Relaxed structures: Li3La

The crystal structure of Li3La was changed from Fm-3m to P4/mmm or Pm-3m. The composition was held, and the atoms and the lattice relaxed within each structure's symmetry.

Li3La (Fm-3m), unstable to distortion according to a learned potential, relaxed in r2SCAN (VASP):
{"group": "Fm-3m", "cell": {"a": 7.516}, "sites": [["La", "4a", 0, 0, 0], ["Li", "4b", 0, 0, 0.5], ["Li", "8c", 0.25, 0.25, 0.25]]}

Li3La (Fm-3m), unstable to distortion according to a learned potential, relaxed in PBEsol (Quantum ESPRESSO):
{"group": "Fm-3m", "cell": {"a": 7.41}, "sites": [["La", "4a", 0, 0, 0], ["Li", "4b", 0, 0, 0.5], ["Li", "8c", 0.25, 0.25, 0.25]]}

Li3La (Fm-3m), unstable to distortion according to a learned potential, relaxed in SCAN (VASP):
{"group": "Fm-3m", "cell": {"a": 7.509}, "sites": [["La", "4a", 0, 0, 0], ["Li", "4b", 0, 0, 0.5], ["Li", "8c", 0.25, 0.25, 0.25]]}

Li3La (P4/mmm), unstable to distortion according to a learned potential, relaxed in PBEsol (Quantum ESPRESSO):
{"group": "P4/mmm", "cell": {"a": 4.403, "c": 5.346}, "sites": [["La", "1a", 0, 0, 0], ["Li", "1c", 0.5, 0.5, 0], ["Li", "2e", 0, 0.5, 0.5]]}

Li3La (P4/mmm), unstable to distortion according to a learned potential, relaxed in SCAN (VASP):
{"group": "P4/mmm", "cell": {"a": 4.536, "c": 5.353}, "sites": [["La", "1a", 0, 0, 0], ["Li", "1c", 0.5, 0.5, 0], ["Li", "2e", 0, 0.5, 0.5]]}

Li3La (Pm-3m), unstable to distortion according to a learned potential, relaxed in r2SCAN (VASP) (doubtful):
{"group": "Pm-3m", "cell": {"a": 4.801}, "sites": [["La", "1a", 0, 0, 0], ["Li", "3c", 0, 0.5, 0.5]]}

Li3La (Pm-3m), unstable to distortion according to a learned potential, relaxed in SCAN (VASP):
{"group": "Pm-3m", "cell": {"a": 4.81}, "sites": [["La", "1a", 0, 0, 0], ["Li", "3c", 0, 0.5, 0.5]]}
